Monoclinic MnCo2Ni3 from first principles

This crystal was derived from FeCo2Ni3 (C2/m; itself made from Ni by substitution) by replacing Fe by Mn.

How was it computed?
PBEsol: plane-wave DFT, gave the structure
MACE-MPA-0: machine-learned potential, relaxed for itself

Computing times, on virtual CPUs of a shared Intel Xeon (Granite Rapids) server
Method | k-points | One run
PBEsol | 12×12×8 | 85 s on 8 CPUs
MACE-MPA-0 | n/a | under 1 s on 1 CPU
One run is the wall time to compute the 6-atom cell from scratch, at fixed geometry with those k-points, plus any analysis of its bands, orbitals and charges, which differs between methods.

The density of states is a broadened average over interpolated bands, and can be 20% or more from the value at the Fermi level itself. The formation energy's elemental references include antiferromagnetic fcc Mn. Bulk MnCo2Ni3 was computed with parallel spins. At its relaxed geometry under PBEsol, the lower of two antiparallel starts ends about 35 meV per magnetic atom higher, and no other order was tried.

What does the calculation predict?
Formation energy (eV/atom): PBEsol gives 0.005, MACE-MPA-0 gives −0.023
Spin moment per atom (μB): PBEsol gives 1.39
Volume per atom (Å³): PBEsol gives 10.73, MACE-MPA-0 gives 11.32
Bulk modulus (GPa): MACE-MPA-0 gives 178
Density of states at E_F (states/eV per atom): PBEsol gives 1.04

It has no band gap in PBEsol, and the states at the Fermi level are mainly Co d and Ni d.

What is known of its stability?
At 0 K, MACE-MPA-0 finds no imaginary vibration in a supercell of 48 atoms.

Where are the atoms?
The crystal is monoclinic, C2/m (No. 12), with a = 7.896 Å, b = 3.479 Å, c = 4.963 Å, β = 109.2°. Its sites are Mn 2a (0, 0, 0); Co 4i (0.327, 0, 0.656); Ni 4i (0.335, 0, 0.170), 2c (0, 0, 1/2).